Orthorhombic Sn3C2Ge from first principles

This crystal was built from Si3C2Ge (C2221; itself made from SiC by substitution) by replacing Si by Sn.

PBE: plane-wave DFT (GPAW), gave the structure
MACE-MPA-0: machine-learned potential, relaxed for itself

Computing times, on virtual CPUs of a shared server
Method | k-points | One run
PBE (GPAW) | 6×6×6 | 3.7 min on 6 CPUs
MACE-MPA-0 | n/a | under 1 s on 1 CPU
One run is the wall time to compute the 12-atom cell from scratch, at fixed geometry with those k-points, plus any analysis of its bands, orbitals and charges, which differs between methods.

The formation energy's elemental references include diamond-cubic C.

The crystal is orthorhombic (C2221). Its primitive cell in extended XYZ format, in Å:
12
Lattice="2.7482 -8.0493 0 2.7482 8.0493 0 0 0 5.4594" pbc="T T T"
C 2.748 3.956 1.365
C 2.748 -3.956 4.095
C 2.748 -1.411 1.365
C 2.748 1.411 4.095
Sn 3.828 0 2.73
Sn 1.669 0 0
Sn 1.481 2.827 2.921
Sn 4.016 2.827 5.268
Sn 1.481 -2.827 2.539
Sn 4.016 -2.827 0.191
Ge 2.748 6.631 4.095
Ge 2.748 -6.631 1.365

At 0 K, MACE-MPA-0 finds no imaginary vibration in a supercell of 24 atoms. In PBE it is unstable against its elements.

Method | Formation energy (eV/atom) | Volume per atom (Å³) | Bulk modulus (GPa)
PBE | 0.680 | 20.13 | n/a
MACE-MPA-0 | 0.621 | 20.07 | 91

It has no band gap in PBE.